Relaxed structures: NbTe2

A uniaxial stress strained NbTe2 along [11-20]. Positive strain is tensile. The atoms and the rest of the lattice relaxed, so that the only stress is the imposed one.

NbTe2 (P-3m1), relaxed in rVV10 (Quantum ESPRESSO):
{"group": "P-3m1", "cell": {"a": 3.753, "c": 6.906}, "sites": [["Nb", "1a", 0, 0, 0], ["Te", "2d", "1/3", "2/3", 0.2671]]}

NbTe2 (P-3m1), relaxed in PBEsol+D3(BJ)-ATM (our DFT code):
{"group": "P-3m1", "cell": {"a": 3.58, "c": 6.429}, "sites": [["Nb", "1a", 0, 0, 0], ["Te", "2d", "1/3", "2/3", 0.2849]]}

NbTe2 (P-3m1), relaxed in HSE06+D3(BJ) (our DFT code):
{"group": "P-3m1", "cell": {"a": 3.583, "c": 6.493}, "sites": [["Nb", "1a", 0, 0, 0], ["Te", "2d", "1/3", "2/3", 0.2801]]}

NbTe2 (P-3m1), relaxed in optB88-vdW (CP2K):
{"group": "P-3m1", "cell": {"a": 3.763, "c": 7.012}, "sites": [["Nb", "1a", 0, 0, 0], ["Te", "2d", "1/3", "2/3", 0.2602]]}

NbTe2 (P-3m1), -0.8% uniaxial strain along [11-20], relaxed in r2SCAN+D3(BJ) (our DFT code):
{"group": "C2/m", "cell": {"a": 6.4, "b": 3.658, "c": 6.878, "beta": 90.24}, "sites": [["Nb", "2a", 0, 0, 0], ["Te", "4i", 0.1665, 0.5, 0.7357]]}

NbTe2 (P-3m1), -0.8% uniaxial strain along [11-20], relaxed in rVV10 (Quantum ESPRESSO):
{"group": "C2/m", "cell": {"a": 6.513, "b": 3.723, "c": 6.924, "beta": 90.24}, "sites": [["Nb", "2a", 0, 0, 0], ["Te", "4i", 0.1665, 0.5, 0.7328]]}

NbTe2 (P-3m1), -0.8% uniaxial strain along [11-20], relaxed in PBEsol+D3(BJ)-ATM (our DFT code):
{"group": "C2/m", "cell": {"a": 6.215, "b": 3.552, "c": 6.443, "beta": 90.26}, "sites": [["Nb", "2a", 0, 0, 0], ["Te", "4i", 0.1665, 0.5, 0.7151]]}

NbTe2 (P-3m1), -0.8% uniaxial strain along [11-20], relaxed in HSE06+D3(BJ) (our DFT code):
{"group": "C2/m", "cell": {"a": 6.221, "b": 3.555, "c": 6.511, "beta": 90.17}, "sites": [["Nb", "2a", 0, 0, 0], ["Te", "4i", 0.167, 0.5, 0.7199]]}

NbTe2 (P-3m1), -0.8% uniaxial strain along [11-20], relaxed in optB88-vdW (CP2K):
{"group": "C2/m", "cell": {"a": 6.53, "b": 3.733, "c": 7.029, "beta": 90.23}, "sites": [["Nb", "2a", 0, 0, 0], ["Te", "4i", 0.1665, 0.5, 0.7398]]}

NbTe2 (P-3m1), -1.6% uniaxial strain along [11-20], relaxed in r2SCAN+D3(BJ) (our DFT code):
{"group": "C2/m", "cell": {"a": 6.41, "b": 3.629, "c": 6.896, "beta": 90.46}, "sites": [["Nb", "2a", 0, 0, 0], ["Te", "4i", 0.1664, 0.5, 0.7357]]}

NbTe2 (P-3m1), -1.6% uniaxial strain along [11-20], relaxed in rVV10 (Quantum ESPRESSO):
{"group": "C2/m", "cell": {"a": 6.526, "b": 3.693, "c": 6.943, "beta": 90.46}, "sites": [["Nb", "2a", 0, 0, 0], ["Te", "4i", 0.1665, 0.5, 0.7328]]}

NbTe2 (P-3m1), -1.6% uniaxial strain along [11-20], relaxed in PBEsol+D3(BJ)-ATM (our DFT code):
{"group": "C2/m", "cell": {"a": 6.229, "b": 3.523, "c": 6.457, "beta": 90.52}, "sites": [["Nb", "2a", 0, 0, 0], ["Te", "4i", 0.1664, 0.5, 0.715]]}

NbTe2 (P-3m1), -1.6% uniaxial strain along [11-20], relaxed in HSE06+D3(BJ) (our DFT code):
{"group": "C2/m", "cell": {"a": 6.229, "b": 3.527, "c": 6.526, "beta": 90.38}, "sites": [["Nb", "2a", 0, 0, 0], ["Te", "4i", 0.1668, 0.5, 0.7198]]}

NbTe2 (P-3m1), -1.6% uniaxial strain along [11-20], relaxed in optB88-vdW (CP2K):
{"group": "C2/m", "cell": {"a": 6.542, "b": 3.703, "c": 7.049, "beta": 90.5}, "sites": [["Nb", "2a", 0, 0, 0], ["Te", "4i", 0.1662, 0.5, 0.7397]]}

NbTe2 (P-3m1), -2.4% uniaxial strain along [11-20], relaxed in r2SCAN+D3(BJ) (our DFT code):
{"group": "C2/m", "cell": {"a": 6.42, "b": 3.599, "c": 6.915, "beta": 90.67}, "sites": [["Nb", "2a", 0, 0, 0], ["Te", "4i", 0.1663, 0.5, 0.7357]]}

NbTe2 (P-3m1), -2.4% uniaxial strain along [11-20], relaxed in rVV10 (Quantum ESPRESSO):
{"group": "C2/m", "cell": {"a": 6.538, "b": 3.663, "c": 6.962, "beta": 90.67}, "sites": [["Nb", "2a", 0, 0, 0], ["Te", "4i", 0.1664, 0.5, 0.7328]]}

NbTe2 (P-3m1), -2.4% uniaxial strain along [11-20], relaxed in PBEsol+D3(BJ)-ATM (our DFT code):
{"group": "C2/m", "cell": {"a": 6.244, "b": 3.494, "c": 6.472, "beta": 90.79}, "sites": [["Nb", "2a", 0, 0, 0], ["Te", "4i", 0.1662, 0.5, 0.7149]]}

NbTe2 (P-3m1), -2.4% uniaxial strain along [11-20], relaxed in HSE06+D3(BJ) (our DFT code):
{"group": "C2/m", "cell": {"a": 6.239, "b": 3.498, "c": 6.541, "beta": 90.56}, "sites": [["Nb", "2a", 0, 0, 0], ["Te", "4i", 0.1669, 0.5, 0.7197]]}

NbTe2 (P-3m1), -2.4% uniaxial strain along [11-20], relaxed in optB88-vdW (CP2K):
{"group": "C2/m", "cell": {"a": 6.552, "b": 3.673, "c": 7.068, "beta": 90.74}, "sites": [["Nb", "2a", 0, 0, 0], ["Te", "4i", 0.166, 0.5, 0.7397]]}

NbTe2 (P-3m1), -2.4% uniaxial strain along [11-20], other dimensions held, relaxed in r2SCAN+D3(BJ) (our DFT code):
{"group": "C2/m", "cell": {"a": 6.388, "b": 3.599, "c": 6.86, "beta": 90.0}, "sites": [["Nb", "2a", 0, 0, 0], ["Te", "4i", 0.1688, 0.5, 0.7335]]}

NbTe2 (P-3m1), -2.4% uniaxial strain along [11-20], other dimensions held, relaxed in rVV10 (Quantum ESPRESSO):
{"group": "C2/m", "cell": {"a": 6.5, "b": 3.663, "c": 6.906, "beta": 90.0}, "sites": [["Nb", "2a", 0, 0, 0], ["Te", "4i", 0.1689, 0.5, 0.7305]]}

NbTe2 (P-3m1), -2.4% uniaxial strain along [11-20], other dimensions held, relaxed in PBEsol+D3(BJ)-ATM (our DFT code):
{"group": "C2/m", "cell": {"a": 6.201, "b": 3.494, "c": 6.428, "beta": 90.0}, "sites": [["Nb", "2a", 0, 0, 0], ["Te", "4i", 0.1687, 0.5, 0.7131]]}

NbTe2 (P-3m1), -2.4% uniaxial strain along [11-20], other dimensions held, relaxed in HSE06+D3(BJ) (our DFT code):
{"group": "C2/m", "cell": {"a": 6.207, "b": 3.498, "c": 6.492, "beta": 90.0}, "sites": [["Nb", "2a", 0, 0, 0], ["Te", "4i", 0.1688, 0.5, 0.7177]]}

NbTe2 (P-3m1), -2.4% uniaxial strain along [11-20], other dimensions held, relaxed in optB88-vdW (CP2K):
{"group": "C2/m", "cell": {"a": 6.518, "b": 3.673, "c": 7.011, "beta": 90.0}, "sites": [["Nb", "2a", 0, 0, 0], ["Te", "4i", 0.1688, 0.5, 0.7375]]}
